Relaxed structures: GaSe

One point defect at a time was put into a sheet of strained GaSe: Ga vacancy; Se vacancy. The perfect cell has 36 atoms. Its lattice was held, and the atoms relaxed.

A sheet of GaSe, under +2% of biaxial strain in its plane, relaxed in PBEsol (GPAW):
36
Lattice="11.4815 0 0 -5.7407 9.9433 0 0 0 17.821" pbc="T T F"
Se 1.914 1.105 6.541
Se 5.741 1.105 6.541
Se 9.568 1.105 6.541
Se 0 4.419 6.541
Se 3.827 4.419 6.541
Se 7.654 4.419 6.541
Se -1.914 7.734 6.541
Se 1.914 7.734 6.541
Se 5.741 7.734 6.541
Ga 0 0 7.689
Ga 3.827 0 7.689
Ga 7.654 0 7.689
Ga -1.914 3.314 7.689
Ga 1.914 3.314 7.689
Ga 5.741 3.314 7.689
Ga -3.827 6.629 7.689
Ga 0 6.629 7.689
Ga 3.827 6.629 7.689
Ga 0 0 10.132
Ga 3.827 0 10.132
Ga 7.654 0 10.132
Ga -1.914 3.314 10.132
Ga 1.914 3.314 10.132
Ga 5.741 3.314 10.132
Ga -3.827 6.629 10.132
Ga 0 6.629 10.132
Ga 3.827 6.629 10.132
Se 1.914 1.105 11.28
Se 5.741 1.105 11.28
Se 9.568 1.105 11.28
Se 0 4.419 11.28
Se 3.827 4.419 11.28
Se 7.654 4.419 11.28
Se -1.914 7.734 11.28
Se 1.914 7.734 11.28
Se 5.741 7.734 11.28

A neutral Ga vacancy in a sheet of GaSe, under +2% of biaxial strain in its plane, 36-atom cell, spin-polarized, relaxed in PBEsol (GPAW):
35
Lattice="11.4815 0 0 -5.7407 9.9433 0 0 0 17.821" pbc="T T F"
Se 5.741 1.114 6.499
Se 0 4.419 6.518
Se 3.835 4.414 6.499
Se 7.646 4.414 6.499
Se -1.914 7.734 6.518
Se 1.914 7.734 6.518
Se 1.699 0.981 6.924
Se 9.783 0.981 6.924
Se 5.741 7.982 6.924
Ga 5.741 3.314 7.645
Ga 0 6.629 7.647
Ga 3.835 0.004 7.656
Ga 7.647 0.004 7.656
Ga 1.921 3.319 7.656
Ga 9.56 3.319 7.656
Ga 3.827 6.62 7.656
Ga 7.655 6.62 7.656
Ga 0 0 8.876
Ga 3.835 0.004 10.095
Ga 7.646 0.004 10.095
Ga 1.921 3.319 10.095
Ga 5.741 3.314 10.106
Ga 9.56 3.319 10.095
Ga 0 6.629 10.104
Ga 3.827 6.62 10.095
Ga 7.655 6.62 10.095
Se 1.699 0.981 10.827
Se 9.783 0.981 10.827
Se 5.741 7.982 10.827
Se 0 4.419 11.232
Se -1.914 7.734 11.232
Se 1.914 7.734 11.232
Se 5.741 1.114 11.252
Se 3.835 4.414 11.252
Se 7.646 4.414 11.252

A neutral Se vacancy in a sheet of GaSe, under +2% of biaxial strain in its plane, 36-atom cell, relaxed in PBEsol (GPAW):
35
Lattice="11.4815 0 0 -5.7407 9.9433 0 0 0 17.821" pbc="T T F"
Se 1.914 1.105 6.351
Se 7.654 4.419 6.526
Se 5.738 1.112 6.578
Se 9.571 1.112 6.578
Se -0.005 4.413 6.578
Se 3.832 4.413 6.578
Se -1.921 7.733 6.578
Se 1.914 7.734 6.58
Se 5.748 7.733 6.578
Ga 0.071 0.041 7.641
Ga 3.756 0.041 7.641
Ga 1.914 3.232 7.641
Ga 7.654 0.005 7.716
Ga 5.764 3.328 7.721
Ga 9.544 3.328 7.721
Ga -0.004 6.626 7.716
Ga 3.831 6.626 7.716
Ga 7.654 6.602 7.721
Ga 0.265 0.153 10.11
Ga 3.563 0.153 10.11
Ga 1.914 3.009 10.11
Ga 7.654 0.004 10.159
Ga 5.746 3.317 10.162
Ga 9.563 3.317 10.162
Ga -0.003 6.627 10.159
Ga 3.831 6.627 10.159
Ga 7.654 6.623 10.162
Se 5.643 1.089 11.237
Se 9.666 1.089 11.237
Se 0.063 4.342 11.237
Se 3.764 4.342 11.237
Se -1.949 7.826 11.237
Se 5.776 7.826 11.237
Se 7.654 4.419 11.328
Se 1.914 7.734 11.293
